Relaxed structures: Ti2V2Si3Ge

A uniaxial stress strained Ti2V2Si3Ge along [001]. Positive strain is tensile. Indices refer to the conventional cell of the ordered crystal (Pm). The atoms and the rest of the lattice relaxed, so that the only stress is the imposed one.

Ti2V2Si3Ge (Pmm2), -3% uniaxial strain along [001], relaxed in PBEsol (Quantum ESPRESSO):
{"group": "Pm", "cell": {"a": 4.307, "b": 3.521, "c": 7.188, "beta": 90.02}, "sites": [["Ge", "1b", 0.9491, 0.5, 0.7415], ["Si", "1a", 0.4489, 0, 0.7403], ["Si", "1a", 0.4494, 0, 0.2595], ["Si", "1b", 0.9496, 0.5, 0.2581], ["Ti", "1a", 0.9491, 0, 0.0095], ["Ti", "1b", 0.4491, 0.5, 0.9996], ["V", "1a", 0.9494, 0, 0.4899], ["V", "1b", 0.4495, 0.5, 0.5016]]}

Ti2V2Si3Ge (Pmm2), -1.5% uniaxial strain along [001], relaxed in PBEsol (Quantum ESPRESSO):
{"group": "Pm", "cell": {"a": 4.291, "b": 3.492, "c": 7.3, "beta": 90.01}, "sites": [["Ge", "1b", 0.9492, 0.5, 0.7415], ["Si", "1a", 0.449, 0, 0.7401], ["Si", "1a", 0.4492, 0, 0.2594], ["Si", "1b", 0.9496, 0.5, 0.2583], ["Ti", "1a", 0.9492, 0, 0.0092], ["Ti", "1b", 0.4492, 0.5, 0], ["V", "1a", 0.9492, 0, 0.4905], ["V", "1b", 0.4494, 0.5, 0.5011]]}

Ti2V2Si3Ge (Pmm2), +1.5% uniaxial strain along [001], relaxed in PBEsol (Quantum ESPRESSO):
{"group": "Pm", "cell": {"a": 4.262, "b": 3.433, "c": 7.522, "beta": 90.01}, "sites": [["Ge", "1b", 0.9491, 0.5, 0.7413], ["Si", "1a", 0.4492, 0, 0.7397], ["Si", "1a", 0.4492, 0, 0.2594], ["Si", "1b", 0.9489, 0.5, 0.2587], ["Ti", "1a", 0.9494, 0, 0.0081], ["Ti", "1b", 0.4494, 0.5, 0.0004], ["V", "1a", 0.9495, 0, 0.492], ["V", "1b", 0.4494, 0.5, 0.5004]]}

Ti2V2Si3Ge (Pmm2), +3% uniaxial strain along [001], relaxed in PBEsol (Quantum ESPRESSO):
{"group": "Pm", "cell": {"a": 4.246, "b": 3.402, "c": 7.633, "beta": 90.08}, "sites": [["Ge", "1b", 0.9479, 0.5, 0.7415], ["Si", "1a", 0.4473, 0, 0.7396], ["Si", "1a", 0.4489, 0, 0.2593], ["Si", "1b", 0.9486, 0.5, 0.2587], ["Ti", "1a", 0.9498, 0, 0.0074], ["Ti", "1b", 0.4497, 0.5, 0.0006], ["V", "1a", 0.951, 0, 0.4927], ["V", "1b", 0.4509, 0.5, 0.5001]]}

Ti2V2Si3Ge (Pmm2), +3% uniaxial strain along [001], other dimensions held, relaxed in PBEsol (Quantum ESPRESSO):
{"group": "Pm", "cell": {"a": 4.275, "b": 3.463, "c": 7.633, "beta": 90.0}, "sites": [["Ge", "1b", 0.9488, 0.5, 0.259], ["Si", "1a", 0.4486, 0, 0.2608], ["Si", "1a", 0.449, 0, 0.7402], ["Si", "1b", 0.9489, 0.5, 0.741], ["Ti", "1a", 0.9496, 0, 0.9917], ["Ti", "1b", 0.4496, 0.5, 0.9995], ["V", "1a", 0.9498, 0, 0.5082], ["V", "1b", 0.4498, 0.5, 0.4996]]}
